Relaxed structures: In3GaP4

A uniaxial stress strained In3GaP4 along [001]. Positive strain is tensile. Indices refer to the conventional cell of the ordered crystal (Cm). On the hexagonal axes of the simpler crystal in which Ga and In aren't told apart, [001] is of the type <10-10>. The atoms and the rest of the lattice relaxed, so that the only stress is the imposed one.

In3GaP4 (Cm), -1% uniaxial strain along [001], relaxed in r2SCAN (VASP):
{"group": "Cm", "cell": {"a": 15.166, "b": 4.098, "c": 7.009, "beta": 117.36}, "sites": [["Ga", "2a", 0.2495, 0.5, 0.4129], ["In", "2a", 0.0033, 0, 0.3364], ["In", "2a", 0.2499, 0, 0.9188], ["In", "2a", 0.4951, 0, 0.8291], ["P", "2a", 0.0623, 0, 0.7338], ["P", "2a", 0.0716, 0.5, 0.2367], ["P", "2a", 0.305, 0, 0.6231], ["P", "2a", 0.3134, 0.5, 0.1592]]}

In3GaP4 (Cm), -1% uniaxial strain along [001], relaxed in PBEsol (VASP):
{"group": "Cm", "cell": {"a": 15.101, "b": 4.083, "c": 6.98, "beta": 117.37}, "sites": [["Ga", "2a", 0.2496, 0.5, 0.4127], ["In", "2a", 0.0035, 0, 0.3367], ["In", "2a", 0.2501, 0, 0.9188], ["In", "2a", 0.4947, 0, 0.8292], ["P", "2a", 0.0623, 0, 0.7344], ["P", "2a", 0.0716, 0.5, 0.2367], ["P", "2a", 0.3047, 0, 0.6225], ["P", "2a", 0.3136, 0.5, 0.159]]}

In3GaP4 (Cm), -0.5% uniaxial strain along [001], relaxed in r2SCAN (VASP):
{"group": "Cm", "cell": {"a": 15.174, "b": 4.091, "c": 7.044, "beta": 117.5}, "sites": [["Ga", "2a", 0.2496, 0.5, 0.413], ["In", "2a", 0.0034, 0, 0.3366], ["In", "2a", 0.25, 0, 0.9189], ["In", "2a", 0.4953, 0, 0.8293], ["P", "2a", 0.0622, 0, 0.7328], ["P", "2a", 0.0714, 0.5, 0.2358], ["P", "2a", 0.3049, 0, 0.6237], ["P", "2a", 0.3132, 0.5, 0.1599]]}

In3GaP4 (Cm), -0.5% uniaxial strain along [001], relaxed in PBEsol (VASP):
{"group": "Cm", "cell": {"a": 15.108, "b": 4.075, "c": 7.016, "beta": 117.52}, "sites": [["Ga", "2a", 0.2497, 0.5, 0.413], ["In", "2a", 0.0035, 0, 0.3367], ["In", "2a", 0.2502, 0, 0.9189], ["In", "2a", 0.495, 0, 0.8293], ["P", "2a", 0.0622, 0, 0.7332], ["P", "2a", 0.0714, 0.5, 0.2357], ["P", "2a", 0.3047, 0, 0.6233], ["P", "2a", 0.3134, 0.5, 0.1598]]}

In3GaP4 (Cm), +0.5% uniaxial strain along [001], relaxed in r2SCAN (VASP):
{"group": "Cm", "cell": {"a": 15.189, "b": 4.076, "c": 7.115, "beta": 117.78}, "sites": [["Ga", "2a", 0.2496, 0.5, 0.4135], ["In", "2a", 0.0034, 0, 0.3367], ["In", "2a", 0.2503, 0, 0.9193], ["In", "2a", 0.4957, 0, 0.8295], ["P", "2a", 0.0621, 0, 0.7306], ["P", "2a", 0.0711, 0.5, 0.2338], ["P", "2a", 0.3048, 0, 0.6252], ["P", "2a", 0.313, 0.5, 0.1614]]}

In3GaP4 (Cm), +0.5% uniaxial strain along [001], relaxed in PBEsol (VASP):
{"group": "Cm", "cell": {"a": 15.122, "b": 4.061, "c": 7.086, "beta": 117.8}, "sites": [["Ga", "2a", 0.2497, 0.5, 0.4137], ["In", "2a", 0.0035, 0, 0.3367], ["In", "2a", 0.2505, 0, 0.9194], ["In", "2a", 0.4954, 0, 0.8294], ["P", "2a", 0.0621, 0, 0.7308], ["P", "2a", 0.071, 0.5, 0.2335], ["P", "2a", 0.3046, 0, 0.625], ["P", "2a", 0.3131, 0.5, 0.1615]]}

In3GaP4 (Cm), +1% uniaxial strain along [001], relaxed in r2SCAN (VASP):
{"group": "Cm", "cell": {"a": 15.196, "b": 4.07, "c": 7.15, "beta": 117.93}, "sites": [["Ga", "2a", 0.2496, 0.5, 0.4137], ["In", "2a", 0.0034, 0, 0.3367], ["In", "2a", 0.2505, 0, 0.9195], ["In", "2a", 0.4959, 0, 0.8295], ["P", "2a", 0.0621, 0, 0.7296], ["P", "2a", 0.0709, 0.5, 0.2328], ["P", "2a", 0.3048, 0, 0.6259], ["P", "2a", 0.3129, 0.5, 0.1622]]}

In3GaP4 (Cm), +1% uniaxial strain along [001], relaxed in PBEsol (VASP):
{"group": "Cm", "cell": {"a": 15.129, "b": 4.054, "c": 7.121, "beta": 117.94}, "sites": [["Ga", "2a", 0.2497, 0.5, 0.4139], ["In", "2a", 0.0035, 0, 0.3367], ["In", "2a", 0.2507, 0, 0.9196], ["In", "2a", 0.4956, 0, 0.8295], ["P", "2a", 0.0621, 0, 0.7297], ["P", "2a", 0.0709, 0.5, 0.2326], ["P", "2a", 0.3046, 0, 0.6258], ["P", "2a", 0.313, 0.5, 0.1622]]}

In3GaP4 (Cm), +1% uniaxial strain along [001], other dimensions held, relaxed in r2SCAN (VASP):
{"group": "Cm", "cell": {"a": 15.216, "b": 4.085, "c": 7.15, "beta": 117.88}, "sites": [["Ga", "2a", 0.2495, 0.5, 0.4135], ["In", "2a", 0.0035, 0, 0.3369], ["In", "2a", 0.2505, 0, 0.9195], ["In", "2a", 0.4959, 0, 0.8296], ["P", "2a", 0.0621, 0, 0.7301], ["P", "2a", 0.0708, 0.5, 0.2333], ["P", "2a", 0.3048, 0, 0.6256], ["P", "2a", 0.3128, 0.5, 0.1616]]}

In3GaP4 (Cm), +1% uniaxial strain along [001], other dimensions held, relaxed in PBEsol (VASP):
{"group": "Cm", "cell": {"a": 15.15, "b": 4.067, "c": 7.121, "beta": 117.89}, "sites": [["Ga", "2a", 0.2497, 0.5, 0.4138], ["In", "2a", 0.0036, 0, 0.3368], ["In", "2a", 0.2506, 0, 0.9195], ["In", "2a", 0.4957, 0, 0.8295], ["P", "2a", 0.0621, 0, 0.7302], ["P", "2a", 0.0708, 0.5, 0.233], ["P", "2a", 0.3046, 0, 0.6254], ["P", "2a", 0.313, 0.5, 0.1617]]}
